Relaxed structures from a DFT study of Sn on Se's site in MoSe2 (P63/mmc)

They can include metastable forms and reference structures, such as a clean host or a free molecule. Learned potentials proposed many of the starting structures, and made any amorphous part.

A periodic cell (Mo38Se75Sn, atomic moments summing to 1.7 μB), relaxed in r2SCAN+rVV10:
114
Lattice="-11.5687 -8.5875 0 -13.2214 5.725 0 -6.6107 0 -13.0926" pbc="T T T"
Se -16.527 -7.636 -11.482
Se -24.793 -4.77 -11.47
Se -21.49 -4.768 -11.481
Se -18.18 -4.771 -11.483
Se -14.868 -4.768 -11.482
Se -26.439 -1.909 -11.476
Se -23.139 -1.906 -11.472
Se -19.833 -1.905 -11.478
Se -16.525 -1.906 -11.476
Se -13.22 -1.908 -11.471
Se -9.918 -1.913 -11.477
Se -24.788 0.953 -11.473
Se -21.486 0.951 -11.474
Se -18.179 0.951 -11.472
Se -14.874 0.953 -11.47
Se -11.573 0.953 -11.475
Se -8.264 0.952 -11.482
Se -19.832 3.809 -11.483
Se -16.525 3.812 -11.474
Mo -18.18 -6.68 -9.823
Mo -14.87 -6.674 -9.826
Mo -26.446 -3.815 -9.813
Mo -23.14 -3.815 -9.815
Mo -19.838 -3.816 -9.826
Mo -16.52 -3.816 -9.827
Mo -13.219 -3.817 -9.815
Mo -24.79 -0.954 -9.812
Mo -21.485 -0.955 -9.814
Mo -18.18 -0.958 -9.814
Mo -14.874 -0.955 -9.812
Mo -11.567 -0.954 -9.814
Mo -8.262 -0.962 -9.827
Mo -23.137 1.907 -9.814
Mo -19.832 1.904 -9.816
Mo -16.527 1.906 -9.812
Mo -13.223 1.909 -9.812
Mo -9.921 1.913 -9.826
Mo -18.182 4.763 -9.825
Se -16.521 -7.637 -8.174
Se -21.488 -4.769 -8.159
Se -18.179 -4.763 -8.174
Se -14.872 -4.769 -8.158
Se -11.568 -4.77 -8.153
Se -26.446 -1.905 -8.156
Se -23.138 -1.909 -8.153
Se -19.832 -1.913 -8.157
Se -16.526 -1.914 -8.156
Se -13.218 -1.909 -8.153
Se -9.912 -1.908 -8.157
Se -18.181 0.95 -8.154
Se -8.27 0.949 -8.176
Se -21.483 0.952 -8.154
Se -14.874 0.953 -8.151
Se -11.566 0.957 -8.156
Se -19.833 3.811 -8.159
Se -16.531 3.817 -8.156
Se -13.223 3.82 -8.153
Sn -18.205 -6.689 -5.434
Se -14.927 -6.678 -4.879
Se -11.579 -6.681 -4.906
Se -19.808 -3.861 -4.881
Se -16.553 -3.86 -4.881
Se -23.124 -3.825 -4.895
Se -13.237 -3.824 -4.896
Se -9.913 -3.808 -4.905
Se -21.48 -0.962 -4.905
Se -18.181 -0.96 -4.9
Se -14.881 -0.962 -4.908
Se -11.562 -0.952 -4.899
Se -8.238 -0.912 -4.879
Se -4.985 -0.913 -4.882
Se -19.833 1.924 -4.895
Se -16.532 1.918 -4.907
Se -13.211 1.907 -4.906
Se -9.865 1.909 -4.879
Se -14.88 4.774 -4.9
Mo -14.875 0.954 -3.254
Mo -13.231 -7.632 -3.239
Mo -21.469 -4.78 -3.223
Mo -18.18 -4.793 -3.165
Mo -14.891 -4.779 -3.225
Mo -11.569 -4.771 -3.248
Mo -8.265 -4.772 -3.247
Mo -23.139 -1.908 -3.248
Mo -19.831 -1.917 -3.238
Mo -16.53 -1.916 -3.239
Mo -13.223 -1.907 -3.248
Mo -9.909 -1.903 -3.236
Mo -6.611 -1.891 -3.223
Mo -18.179 0.955 -3.248
Mo -11.56 0.956 -3.238
Mo -8.246 0.962 -3.16
Mo -4.982 0.965 -3.166
Mo -16.533 3.823 -3.239
Mo -13.222 3.814 -3.247
Se -14.865 -6.679 -1.551
Se -11.569 -6.679 -1.589
Se -23.142 -3.814 -1.586
Se -13.22 -3.814 -1.588
Se -9.917 -3.819 -1.587
Se -6.611 -3.822 -1.586
Se -21.487 -0.954 -1.588
Se -18.18 -0.954 -1.587
Se -14.875 -0.95 -1.59
Se -11.57 -0.955 -1.587
Se -16.525 1.907 -1.59
Se -13.225 1.906 -1.59
Se -14.875 4.771 -1.587
Se -19.838 -3.806 -1.548
Se -16.522 -3.805 -1.548
Se -8.269 -0.967 -1.545
Se -4.952 -0.964 -1.549
Se -9.93 1.909 -1.546
Se -6.611 1.909 -1.515

A periodic cell (Mo38Se75Sn, charge -1, atomic moments summing to 0.9 μB), relaxed in r2SCAN+rVV10:
114
Lattice="-11.5687 -8.5875 0 -13.2214 5.725 0 -6.6107 0 -13.0926" pbc="T T T"
Se -16.528 -7.635 -11.486
Se -24.793 -4.772 -11.481
Se -21.488 -4.77 -11.485
Se -18.18 -4.774 -11.486
Se -14.871 -4.771 -11.487
Se -26.441 -1.91 -11.484
Se -23.138 -1.908 -11.48
Se -19.833 -1.909 -11.482
Se -16.527 -1.909 -11.482
Se -13.222 -1.909 -11.481
Se -9.918 -1.912 -11.485
Se -24.79 0.952 -11.482
Se -21.486 0.951 -11.481
Se -18.18 0.95 -11.48
Se -14.876 0.953 -11.48
Se -11.573 0.953 -11.485
Se -8.263 0.952 -11.487
Se -19.833 3.811 -11.487
Se -16.527 3.813 -11.482
Mo -18.181 -6.682 -9.823
Mo -14.873 -6.678 -9.829
Mo -26.446 -3.817 -9.821
Mo -23.14 -3.817 -9.823
Mo -19.835 -3.819 -9.828
Mo -16.523 -3.819 -9.829
Mo -13.22 -3.817 -9.824
Mo -24.791 -0.955 -9.82
Mo -21.486 -0.956 -9.82
Mo -18.18 -0.958 -9.82
Mo -14.874 -0.956 -9.821
Mo -11.569 -0.955 -9.823
Mo -8.264 -0.96 -9.83
Mo -23.138 1.906 -9.822
Mo -19.833 1.904 -9.823
Mo -16.528 1.906 -9.82
Mo -13.223 1.907 -9.821
Mo -9.92 1.909 -9.831
Mo -18.182 4.766 -9.828
Se -16.526 -7.635 -8.167
Se -21.488 -4.772 -8.164
Se -18.179 -4.772 -8.167
Se -14.871 -4.771 -8.164
Se -11.569 -4.771 -8.161
Se -26.446 -1.909 -8.163
Se -23.139 -1.911 -8.16
Se -19.832 -1.914 -8.161
Se -16.527 -1.914 -8.162
Se -13.22 -1.91 -8.162
Se -9.915 -1.908 -8.164
Se -8.269 0.949 -8.17
Se -21.485 0.952 -8.161
Se -18.181 0.951 -8.161
Se -14.875 0.953 -8.16
Se -11.568 0.954 -8.164
Se -19.834 3.812 -8.164
Se -16.531 3.817 -8.162
Se -13.224 3.817 -8.162
Sn -18.212 -6.701 -5.371
Se -14.896 -6.659 -4.924
Se -11.574 -6.679 -4.936
Se -19.799 -3.873 -4.911
Se -23.136 -3.824 -4.933
Se -16.521 -3.849 -4.923
Se -13.222 -3.816 -4.926
Se -9.913 -3.816 -4.936
Se -21.479 -0.971 -4.939
Se -18.178 -0.97 -4.933
Se -14.877 -0.959 -4.935
Se -11.567 -0.953 -4.927
Se -8.267 -0.932 -4.927
Se -4.988 -0.898 -4.912
Se -19.835 1.913 -4.935
Se -16.539 1.919 -4.94
Se -13.224 1.91 -4.937
Se -9.903 1.897 -4.927
Se -14.888 4.78 -4.931
Mo -13.223 -7.626 -3.269
Mo -21.492 -4.791 -3.269
Mo -14.867 -4.769 -3.256
Mo -11.563 -4.772 -3.276
Mo -8.263 -4.78 -3.281
Mo -23.138 -1.912 -3.281
Mo -19.83 -1.924 -3.275
Mo -16.522 -1.914 -3.27
Mo -13.221 -1.905 -3.273
Mo -9.918 -1.914 -3.267
Mo -6.63 -1.904 -3.272
Mo -18.184 0.95 -3.283
Mo -14.882 0.958 -3.283
Mo -11.577 0.956 -3.267
Mo -16.54 3.824 -3.274
Mo -13.23 3.819 -3.279
Mo -18.13 -4.788 -3.217
Mo -8.29 0.944 -3.228
Mo -4.944 1.007 -3.219
Se -14.851 -6.669 -1.581
Se -11.562 -6.68 -1.618
Se -23.144 -3.818 -1.62
Se -19.834 -3.829 -1.604
Se -16.507 -3.803 -1.582
Se -13.207 -3.81 -1.61
Se -9.911 -3.826 -1.617
Se -6.613 -3.822 -1.623
Se -21.482 -0.964 -1.622
Se -18.182 -0.96 -1.623
Se -11.572 -0.955 -1.613
Se -8.27 -0.976 -1.595
Se -4.97 -0.951 -1.605
Se -14.874 -0.946 -1.618
Se -16.537 1.91 -1.624
Se -13.236 1.911 -1.619
Se -9.943 1.913 -1.593
Se -6.62 1.902 -1.594
Se -14.884 4.772 -1.62

A periodic cell (Mo18Se35Sn, charge +2), relaxed in HSE06:
54
Lattice="9.916 0 0 4.958 8.5875 0 0 0 13.0926" pbc="T T T"
Se 1.669 0.945 1.688
Se 8.26 0.945 1.697
Se 4.967 0.952 1.706
Se 3.311 3.812 1.701
Se 6.609 3.807 1.701
Se 9.922 3.825 1.684
Se 4.958 6.67 1.701
Se 8.268 6.678 1.7
Se 11.577 6.68 1.706
Mo 3.312 1.903 3.344
Mo 9.924 1.906 3.306
Mo 4.959 4.761 3.345
Mo 8.259 4.763 3.332
Mo 11.573 4.765 3.341
Mo 6.607 7.621 3.335
Mo 9.919 7.628 3.345
Mo 6.614 1.903 3.35
Mo 13.228 7.626 3.351
Se 1.641 0.959 4.944
Se 9.918 3.8 4.941
Se 4.964 0.949 4.974
Se 8.303 0.969 4.962
Se 3.313 3.815 4.966
Se 6.618 3.816 4.968
Se 4.968 6.672 4.969
Se 8.267 6.673 4.963
Se 11.574 6.676 4.971
Sn 9.965 1.93 7.55
Se 3.244 1.882 8.146
Se 11.525 4.744 8.141
Se 8.243 4.763 8.129
Se 6.587 7.609 8.121
Se 9.912 7.634 8.133
Se 13.257 7.648 8.146
Se 6.662 1.921 8.16
Se 4.942 4.762 8.16
Mo 1.591 0.878 9.799
Mo 4.959 0.96 9.757
Mo 8.38 0.987 9.783
Mo 3.269 3.801 9.765
Mo 6.63 3.83 9.777
Mo 9.849 3.829 9.796
Mo 4.972 6.696 9.778
Mo 8.256 6.68 9.766
Mo 11.571 6.684 9.759
Se 3.286 1.888 11.401
Se 6.634 1.892 11.391
Se 9.931 1.922 11.445
Se 4.937 4.76 11.402
Se 8.252 4.787 11.442
Se 11.548 4.776 11.408
Se 6.619 7.619 11.445
Se 9.921 7.643 11.392
Se 13.21 7.655 11.402

A periodic cell (Mo18Se35Sn, charge +1, net moment 3 μB), relaxed in HSE06:
54
Lattice="9.916 0 0 4.958 8.5875 0 0 0 13.0926" pbc="T T T"
Se 1.658 0.951 1.628
Se 4.958 0.952 1.631
Se 8.26 0.951 1.629
Se 3.308 3.817 1.629
Se 6.609 3.815 1.628
Se 9.918 3.818 1.628
Se 4.958 6.676 1.627
Se 8.264 6.678 1.631
Se 11.569 6.678 1.632
Mo 3.306 1.907 3.267
Mo 6.603 1.907 3.266
Mo 9.913 1.902 3.257
Mo 4.955 4.766 3.267
Mo 8.255 4.764 3.265
Mo 11.57 4.765 3.269
Mo 6.605 7.623 3.265
Mo 9.913 7.628 3.27
Mo 13.22 7.622 3.267
Se 1.652 0.954 4.889
Se 4.959 0.954 4.902
Se 8.266 0.955 4.891
Se 3.312 3.818 4.901
Se 6.608 3.818 4.901
Se 9.916 3.807 4.89
Se 4.96 6.674 4.902
Se 8.263 6.676 4.901
Se 11.572 6.678 4.903
Sn 9.921 1.884 7.561
Se 3.286 1.912 8.158
Se 6.628 1.918 8.155
Se 8.27 4.738 8.166
Se 11.552 4.731 8.169
Se 4.96 4.768 8.19
Se 9.913 7.624 8.163
Se 6.598 7.653 8.169
Se 13.238 7.656 8.168
Mo 1.665 0.965 9.843
Mo 4.964 0.958 9.792
Mo 8.278 0.987 9.827
Mo 3.291 3.803 9.806
Mo 6.638 3.802 9.807
Mo 4.965 6.704 9.801
Mo 8.268 6.674 9.8
Mo 11.575 6.676 9.794
Mo 9.906 3.811 9.856
Se 4.962 4.774 11.424
Se 9.918 7.627 11.422
Se 13.214 7.638 11.442
Se 3.32 1.901 11.46
Se 6.608 1.895 11.454
Se 9.92 1.902 11.461
Se 8.263 4.778 11.47
Se 11.571 4.776 11.459
Se 6.621 7.627 11.458

A periodic cell (Mo18Se35Sn, net moment 2 μB), relaxed in HSE06:
54
Lattice="9.916 0 0 4.958 8.5875 0 0 0 13.0926" pbc="T T T"
Se 1.654 0.953 1.615
Se 4.96 0.95 1.614
Se 8.267 0.953 1.617
Se 3.311 3.816 1.612
Se 6.611 3.814 1.611
Se 9.919 3.813 1.615
Se 4.96 6.675 1.611
Se 8.267 6.678 1.613
Se 11.57 6.679 1.613
Mo 3.307 1.905 3.247
Mo 6.604 1.906 3.247
Mo 4.958 4.766 3.248
Mo 8.258 4.765 3.245
Mo 11.572 4.766 3.247
Mo 6.608 7.623 3.246
Mo 13.221 7.621 3.246
Mo 9.915 1.902 3.255
Mo 9.915 7.627 3.253
Se 1.663 0.947 4.879
Se 8.258 0.947 4.878
Se 4.96 0.953 4.888
Se 3.313 3.817 4.887
Se 6.61 3.817 4.887
Se 9.919 3.822 4.876
Se 4.961 6.673 4.887
Se 8.265 6.676 4.885
Se 11.573 6.676 4.887
Sn 9.88 1.886 7.662
Se 3.268 1.899 8.213
Se 6.649 1.912 8.211
Se 8.274 4.741 8.217
Se 11.545 4.738 8.215
Se 4.957 4.768 8.231
Se 9.914 7.627 8.215
Se 6.593 7.651 8.216
Se 13.245 7.659 8.214
Mo 4.967 0.961 9.841
Mo 3.291 3.806 9.848
Mo 8.261 6.675 9.85
Mo 11.581 6.679 9.843
Mo 1.648 0.947 9.904
Mo 8.297 0.972 9.9
Mo 6.629 3.808 9.853
Mo 9.91 3.818 9.908
Mo 4.962 6.697 9.853
Se 3.319 1.903 11.499
Se 6.605 1.903 11.498
Se 9.923 1.909 11.524
Se 4.956 4.767 11.469
Se 8.255 4.778 11.512
Se 11.577 4.779 11.503
Se 6.617 7.62 11.51
Se 9.92 7.631 11.465
Se 13.218 7.626 11.499

A periodic cell (Mo18Se35Sn, charge -2), relaxed in HSE06:
54
Lattice="9.916 0 0 4.958 8.5875 0 0 0 13.0926" pbc="T T T"
Se 1.649 0.956 1.641
Se 4.959 0.951 1.639
Se 8.27 0.956 1.642
Se 3.305 3.812 1.639
Se 6.616 3.81 1.636
Se 9.919 3.809 1.64
Se 4.959 6.681 1.636
Se 8.262 6.675 1.641
Se 11.57 6.676 1.638
Mo 3.303 1.9 3.279
Mo 6.608 1.902 3.276
Mo 9.915 1.904 3.289
Mo 4.96 4.768 3.267
Mo 8.263 4.76 3.276
Mo 11.567 4.765 3.277
Mo 6.606 7.63 3.276
Mo 9.916 7.628 3.279
Mo 13.22 7.627 3.274
Se 4.96 0.948 4.92
Se 1.647 0.955 4.935
Se 8.268 0.952 4.937
Se 3.316 3.818 4.913
Se 6.606 3.815 4.914
Se 9.918 3.806 4.932
Se 4.958 6.671 4.915
Se 8.267 6.677 4.914
Se 11.57 6.678 4.918
Sn 9.921 1.907 7.813
Se 3.289 1.904 8.181
Se 6.627 1.909 8.176
Se 4.956 4.766 8.182
Se 8.263 4.76 8.195
Se 11.56 4.756 8.184
Se 6.604 7.631 8.194
Se 9.916 7.63 8.205
Se 13.231 7.639 8.18
Mo 1.679 0.939 9.837
Mo 8.255 0.949 9.833
Mo 4.967 0.965 9.825
Mo 3.317 3.82 9.814
Mo 6.601 3.82 9.818
Mo 9.919 3.846 9.839
Mo 4.959 6.666 9.819
Mo 8.261 6.677 9.835
Mo 11.583 6.679 9.828
Se 9.92 1.907 11.412
Se 3.314 1.914 11.457
Se 6.608 1.915 11.46
Se 4.954 4.762 11.459
Se 8.245 4.765 11.461
Se 11.584 4.769 11.459
Se 6.599 7.616 11.461
Se 9.921 7.634 11.452
Se 13.23 7.623 11.462

A periodic cell (Mo18Se35Sn, charge -1, net moment 1 μB), relaxed in HSE06:
54
Lattice="9.916 0 0 4.958 8.5875 0 0 0 13.0926" pbc="T T T"
Se 1.652 0.955 1.631
Se 4.959 0.95 1.629
Se 8.267 0.954 1.632
Se 3.308 3.816 1.628
Se 6.614 3.815 1.626
Se 9.919 3.811 1.631
Se 4.96 6.679 1.625
Se 8.265 6.677 1.629
Se 11.569 6.678 1.628
Mo 3.306 1.905 3.264
Mo 6.605 1.906 3.262
Mo 9.914 1.903 3.275
Mo 4.959 4.768 3.26
Mo 8.26 4.764 3.263
Mo 11.57 4.766 3.264
Mo 6.608 7.626 3.263
Mo 9.915 7.628 3.269
Mo 13.22 7.624 3.261
Se 8.259 0.948 4.903
Se 1.657 0.95 4.903
Se 4.96 0.952 4.904
Se 3.315 3.819 4.902
Se 6.608 3.817 4.902
Se 9.918 3.814 4.904
Se 4.96 6.673 4.903
Se 8.265 6.676 4.903
Se 11.572 6.677 4.904
Sn 9.904 1.87 7.749
Se 3.294 1.916 8.186
Se 6.617 1.904 8.18
Se 8.281 4.735 8.21
Se 11.568 4.734 8.197
Se 4.962 4.772 8.206
Se 9.913 7.625 8.206
Se 6.601 7.668 8.208
Se 13.22 7.651 8.187
Mo 4.964 0.962 9.834
Mo 3.315 3.808 9.835
Mo 6.616 3.795 9.83
Mo 4.952 6.695 9.824
Mo 8.263 6.676 9.835
Mo 11.579 6.672 9.831
Mo 1.69 0.993 9.871
Mo 8.241 0.965 9.855
Mo 9.946 3.817 9.88
Se 3.331 1.916 11.491
Se 6.597 1.91 11.482
Se 9.915 1.902 11.462
Se 4.966 4.778 11.453
Se 8.259 4.768 11.479
Se 11.589 4.775 11.489
Se 6.605 7.632 11.47
Se 9.915 7.624 11.453
Se 13.221 7.625 11.472

A periodic cell (Mo18Se35Sn), relaxed in HSE06:
54
Lattice="9.916 0 0 4.958 8.5875 0 0 0 13.0926" pbc="T T T"
Se 1.653 0.956 1.617
Se 4.958 0.951 1.615
Se 8.264 0.955 1.618
Se 3.311 3.821 1.615
Se 6.612 3.819 1.612
Se 9.919 3.814 1.619
Se 4.96 6.68 1.612
Se 8.266 6.679 1.615
Se 11.568 6.679 1.616
Mo 3.307 1.91 3.248
Mo 6.601 1.91 3.246
Mo 4.96 4.771 3.249
Mo 8.258 4.768 3.249
Mo 6.609 7.625 3.248
Mo 13.22 7.622 3.248
Mo 9.913 1.902 3.257
Mo 11.572 4.767 3.25
Mo 9.913 7.629 3.256
Se 1.665 0.948 4.88
Se 8.249 0.947 4.877
Se 4.958 0.956 4.89
Se 3.315 3.821 4.889
Se 6.609 3.82 4.89
Se 9.917 3.82 4.88
Se 4.961 6.677 4.891
Se 8.264 6.677 4.891
Se 11.572 6.678 4.891
Sn 9.855 1.847 7.615
Se 3.284 1.936 8.18
Se 6.61 1.903 8.167
Se 8.308 4.694 8.218
Se 11.574 4.715 8.184
Se 4.958 4.772 8.213
Se 9.912 7.627 8.188
Se 6.586 7.713 8.215
Se 13.212 7.659 8.175
Mo 4.957 0.966 9.822
Mo 3.288 3.804 9.846
Mo 6.623 3.78 9.824
Mo 4.939 6.714 9.815
Mo 8.269 6.676 9.814
Mo 11.574 6.665 9.817
Mo 8.237 0.973 9.854
Mo 1.683 1.068 9.886
Mo 10.008 3.754 9.889
Se 4.972 4.787 11.44
Se 9.909 7.62 11.437
Se 3.329 1.907 11.507
Se 6.592 1.904 11.48
Se 9.903 1.889 11.503
Se 8.287 4.757 11.457
Se 11.572 4.779 11.499
Se 13.21 7.626 11.464
Se 6.613 7.653 11.452

A periodic cell (Mo18Se35Sn, charge +1, net moment 3 μB), relaxed in HSE06:
54
Lattice="9.916 0 0 4.958 8.5875 0 0 0 13.0926" pbc="T T T"
Se 9.917 3.822 1.65
Se 1.66 0.95 1.651
Se 4.958 0.954 1.658
Se 8.258 0.95 1.651
Se 3.305 3.815 1.656
Se 6.61 3.815 1.655
Se 4.958 6.676 1.654
Se 8.263 6.678 1.657
Se 11.569 6.678 1.658
Mo 3.303 1.906 3.296
Mo 6.606 1.906 3.295
Mo 9.914 1.904 3.274
Mo 4.954 4.765 3.295
Mo 8.257 4.764 3.292
Mo 11.568 4.766 3.296
Mo 6.604 7.626 3.293
Mo 9.913 7.629 3.295
Mo 13.22 7.626 3.294
Se 1.639 0.96 4.917
Se 4.96 0.954 4.927
Se 8.278 0.961 4.917
Se 3.31 3.818 4.927
Se 6.61 3.817 4.927
Se 9.916 3.8 4.917
Se 4.96 6.675 4.927
Se 8.264 6.677 4.925
Se 11.571 6.679 4.927
Sn 9.916 1.903 7.628
Se 3.288 1.908 8.148
Se 6.625 1.913 8.146
Se 8.264 4.759 8.15
Se 11.562 4.753 8.148
Se 6.602 7.636 8.149
Se 13.234 7.638 8.146
Se 4.961 4.771 8.169
Se 9.912 7.629 8.155
Mo 1.658 0.947 9.819
Mo 4.963 0.961 9.783
Mo 8.278 0.96 9.807
Mo 3.294 3.81 9.787
Mo 6.633 3.81 9.788
Mo 9.914 3.828 9.821
Mo 4.963 6.701 9.788
Mo 8.264 6.679 9.793
Mo 11.577 6.679 9.785
Se 3.313 1.905 11.438
Se 6.612 1.901 11.434
Se 9.917 1.907 11.424
Se 4.963 4.772 11.412
Se 8.262 4.776 11.448
Se 11.572 4.776 11.44
Se 6.616 7.628 11.447
Se 9.918 7.632 11.414
Se 13.217 7.635 11.434

A periodic cell (Mo18Se35Sn, charge +2), relaxed in DD-RSH-CAM:
54
Lattice="9.916 0 0 4.958 8.5875 0 0 0 13.0926" pbc="T T T"
Se 1.67 0.945 1.687
Se 8.26 0.946 1.697
Se 4.967 0.952 1.705
Se 3.311 3.812 1.7
Se 6.61 3.807 1.7
Se 9.922 3.825 1.683
Se 4.958 6.67 1.7
Se 8.269 6.678 1.699
Se 11.577 6.68 1.705
Mo 3.312 1.903 3.344
Mo 9.924 1.906 3.306
Mo 4.959 4.761 3.345
Mo 8.259 4.763 3.332
Mo 11.573 4.765 3.341
Mo 6.607 7.621 3.335
Mo 9.919 7.628 3.345
Mo 6.614 1.903 3.35
Mo 13.228 7.626 3.351
Se 1.641 0.959 4.945
Se 9.919 3.8 4.941
Se 4.964 0.95 4.975
Se 8.303 0.969 4.962
Se 3.313 3.815 4.967
Se 6.618 3.816 4.968
Se 4.968 6.672 4.97
Se 8.267 6.673 4.964
Se 11.574 6.676 4.972
Sn 9.965 1.93 7.549
Se 3.244 1.882 8.146
Se 11.525 4.744 8.14
Se 8.243 4.763 8.128
Se 6.587 7.609 8.121
Se 9.912 7.634 8.132
Se 13.257 7.648 8.145
Se 6.661 1.921 8.159
Se 4.942 4.762 8.159
Mo 1.591 0.878 9.799
Mo 4.959 0.96 9.757
Mo 8.38 0.987 9.783
Mo 3.269 3.801 9.765
Mo 6.63 3.83 9.777
Mo 9.85 3.829 9.796
Mo 4.972 6.696 9.778
Mo 8.257 6.68 9.766
Mo 11.571 6.684 9.759
Se 3.286 1.888 11.401
Se 6.634 1.892 11.392
Se 9.931 1.922 11.446
Se 4.937 4.759 11.403
Se 8.252 4.787 11.442
Se 11.548 4.776 11.409
Se 6.619 7.618 11.445
Se 9.921 7.643 11.393
Se 13.21 7.655 11.402

A periodic cell (Mo18Se35Sn, charge +1, net moment 3 μB), relaxed in DD-RSH-CAM:
54
Lattice="9.916 0 0 4.958 8.5875 0 0 0 13.0926" pbc="T T T"
Se 1.658 0.951 1.627
Se 4.958 0.952 1.631
Se 8.26 0.951 1.629
Se 3.308 3.817 1.629
Se 6.609 3.815 1.627
Se 9.918 3.819 1.627
Se 4.958 6.677 1.627
Se 8.264 6.678 1.631
Se 11.569 6.678 1.632
Mo 3.306 1.907 3.268
Mo 6.602 1.907 3.267
Mo 9.914 1.902 3.256
Mo 4.955 4.766 3.267
Mo 8.255 4.763 3.265
Mo 11.57 4.765 3.269
Mo 6.604 7.623 3.266
Mo 9.912 7.628 3.271
Mo 13.22 7.622 3.268
Se 1.651 0.954 4.89
Se 4.959 0.954 4.904
Se 8.268 0.955 4.891
Se 3.313 3.818 4.902
Se 6.608 3.818 4.902
Se 9.916 3.806 4.89
Se 4.961 6.674 4.903
Se 8.264 6.676 4.902
Se 11.572 6.679 4.904
Sn 9.921 1.884 7.56
Se 3.285 1.911 8.157
Se 6.628 1.917 8.155
Se 8.269 4.739 8.164
Se 11.552 4.732 8.167
Se 4.96 4.767 8.189
Se 9.912 7.624 8.162
Se 6.597 7.652 8.168
Se 13.238 7.655 8.167
Mo 1.663 0.963 9.844
Mo 4.964 0.959 9.791
Mo 8.281 0.986 9.827
Mo 3.291 3.803 9.804
Mo 6.638 3.802 9.806
Mo 4.965 6.704 9.8
Mo 8.267 6.674 9.8
Mo 11.575 6.676 9.794
Mo 9.906 3.814 9.856
Se 4.962 4.773 11.424
Se 9.918 7.627 11.422
Se 13.214 7.637 11.443
Se 3.32 1.902 11.46
Se 6.608 1.895 11.454
Se 9.919 1.902 11.461
Se 8.262 4.778 11.471
Se 11.572 4.777 11.46
Se 6.62 7.626 11.459

A periodic cell (Mo18Se35Sn, net moment 2 μB), relaxed in DD-RSH-CAM:
54
Lattice="9.916 0 0 4.958 8.5875 0 0 0 13.0926" pbc="T T T"
Se 1.655 0.953 1.615
Se 4.96 0.95 1.613
Se 8.267 0.953 1.616
Se 3.311 3.816 1.611
Se 6.611 3.814 1.61
Se 9.919 3.814 1.614
Se 4.96 6.676 1.61
Se 8.267 6.678 1.613
Se 11.57 6.679 1.613
Mo 3.307 1.905 3.247
Mo 6.604 1.906 3.247
Mo 4.958 4.766 3.247
Mo 8.258 4.765 3.245
Mo 11.572 4.766 3.247
Mo 6.608 7.623 3.246
Mo 13.221 7.621 3.247
Mo 9.915 1.902 3.254
Mo 9.915 7.627 3.254
Se 1.663 0.947 4.879
Se 8.259 0.948 4.88
Se 4.96 0.953 4.89
Se 3.313 3.817 4.888
Se 6.61 3.817 4.888
Se 9.919 3.821 4.877
Se 4.962 6.673 4.888
Se 8.265 6.676 4.886
Se 11.573 6.676 4.889
Sn 9.88 1.886 7.653
Se 3.268 1.898 8.212
Se 6.649 1.912 8.211
Se 8.273 4.74 8.215
Se 11.545 4.738 8.214
Se 4.957 4.768 8.23
Se 9.914 7.626 8.215
Se 6.593 7.65 8.215
Se 13.245 7.659 8.213
Mo 4.967 0.962 9.841
Mo 3.291 3.805 9.847
Mo 8.26 6.675 9.85
Mo 11.581 6.678 9.844
Mo 1.647 0.947 9.905
Mo 8.299 0.973 9.902
Mo 6.63 3.808 9.852
Mo 9.909 3.818 9.909
Mo 4.962 6.698 9.852
Se 3.319 1.903 11.501
Se 6.605 1.903 11.499
Se 9.924 1.909 11.526
Se 4.956 4.767 11.469
Se 8.255 4.778 11.514
Se 11.577 4.779 11.505
Se 6.617 7.619 11.512
Se 9.919 7.631 11.465
Se 13.217 7.626 11.5

A periodic cell (Mo18Se35Sn, charge -2), relaxed in DD-RSH-CAM:
54
Lattice="9.916 0 0 4.958 8.5875 0 0 0 13.0926" pbc="T T T"
Se 1.649 0.956 1.641
Se 4.959 0.951 1.638
Se 8.27 0.956 1.641
Se 3.305 3.812 1.638
Se 6.616 3.81 1.635
Se 9.919 3.809 1.639
Se 4.959 6.681 1.635
Se 8.262 6.675 1.64
Se 11.57 6.677 1.637
Mo 3.303 1.9 3.279
Mo 6.608 1.902 3.276
Mo 9.914 1.904 3.289
Mo 4.96 4.768 3.267
Mo 8.263 4.76 3.276
Mo 11.566 4.765 3.277
Mo 6.606 7.63 3.276
Mo 9.915 7.627 3.279
Mo 13.22 7.627 3.274
Se 4.961 0.948 4.921
Se 1.647 0.955 4.936
Se 8.268 0.953 4.938
Se 3.316 3.818 4.914
Se 6.606 3.815 4.915
Se 9.919 3.806 4.933
Se 4.958 6.672 4.916
Se 8.267 6.677 4.915
Se 11.57 6.678 4.919
Sn 9.921 1.907 7.812
Se 3.289 1.904 8.18
Se 6.627 1.909 8.176
Se 4.956 4.766 8.181
Se 8.263 4.76 8.195
Se 11.56 4.755 8.184
Se 6.603 7.631 8.193
Se 9.916 7.63 8.204
Se 13.231 7.639 8.18
Mo 1.679 0.939 9.837
Mo 8.255 0.949 9.833
Mo 4.967 0.965 9.825
Mo 3.317 3.82 9.814
Mo 6.601 3.82 9.818
Mo 9.919 3.846 9.839
Mo 4.96 6.666 9.819
Mo 8.261 6.677 9.835
Mo 11.583 6.679 9.828
Se 9.92 1.907 11.413
Se 3.314 1.913 11.458
Se 6.608 1.915 11.461
Se 4.953 4.762 11.46
Se 8.245 4.765 11.462
Se 11.584 4.769 11.46
Se 6.598 7.616 11.462
Se 9.921 7.634 11.453
Se 13.23 7.623 11.462
